Computed properties of In3AlO6 (P-6m2)

The starting structure is that of YAlO3 (P6_3/mmc), with Y replaced by In and half of the Al replaced by In in one ordered arrangement.

Method
Structure relaxed by HSE06 in the program VASP. Also run on that structure: G0W0@HSE06 (VASP). Relaxed separately: r2SCAN (VASP).

Computing times, on virtual CPUs of a shared AMD EPYC server
Method | k-points | One run
HSE06 (VASP) | 4×4×1 | 5.4 min on 4 CPUs
r2SCAN (VASP) | 8×8×2 | 3.3 min on 1 CPU
rSCAN (VASP) | 8×8×2 | 5 min on 1 CPU
DD-r2SCANH (VASP) | 5×5×1 | 3 min on 6 CPUs
G0W0@HSE06 (VASP) | 4×4×1 | 9.3 min on 16 CPUs
evGW0@r2SCAN (VASP) | 4×4×1 | 5.8 min on 8 CPUs
G0W0+BSE (VASP) | 12×12×3 | 53 min on 16 CPUs
One run is the wall time to compute the 10-atom cell from scratch, at fixed geometry with those k-points, plus any analysis of its bands, orbitals and charges, which differs between methods. One run of DD-r2SCANH (VASP) leaves out the run for its permittivity. Semilocal runs correct the energies, forces and stresses of HSE06 (VASP) for a coarse k-mesh, and a single run's time leaves them out. The time of a method with +BSE in its name includes its semilocal bands and screening, but not the run whose gap it borrows.

The G0W0@HSE06 gap is rough, as its basis and k-mesh aren't fully converged. The HSE06 k-mesh is coarse, which can put its gap about 0.1 eV off.

Structure
Hexagonal, P-6m2 (No. 187), with a = 3.412 Å, c = 12.088 Å
O 2h (1/3, 2/3, 0.3190), 2g (0, 0, 0.1517), 1f (2/3, 1/3, 1/2), 1e (2/3, 1/3, 0)
Al 1a (0, 0, 0)
In 1d (1/3, 2/3, 1/2), 2i (2/3, 1/3, 0.2341)

Al has 5 O at 1.83 to 1.97 Å.

Properties
Method | Band gap (eV) | Formation energy (eV/atom) | Volume per atom (Å³) | Harmonic-mean electron mass (m_e)
HSE06 | 2.78 | −1.958 | 12.19 | n/a
G0W0@HSE06 | 3.35 | n/a | n/a | n/a
r2SCAN | 1.74 | −2.147 | 12.26 | 0.243

In HSE06 the gap is indirect; the conduction edge is mainly In s and O s. The self-consistent evGW0@r2SCAN in the program VASP gives a band gap of 2.93 eV. Excitons were added by the Bethe-Salpeter equation (G0W0+BSE, in VASP), on r2SCAN bands moved rigidly to the gap of G0W0@HSE06. The equation's k-mesh and limited bands can put its refractive index 5% off, or 10% near the absorption edge. Too narrow a borrowed gap puts the excitons too low by as much, and an index too high. In G0W0+BSE, the mean refractive index at 589 nm is 1.99.

Stability
At 0 K, PBEsol in the program Quantum ESPRESSO finds no imaginary vibration at the zone centre, though r2SCAN finds it unstable, with imaginary vibration at the zone centre (down to 55i cm⁻¹).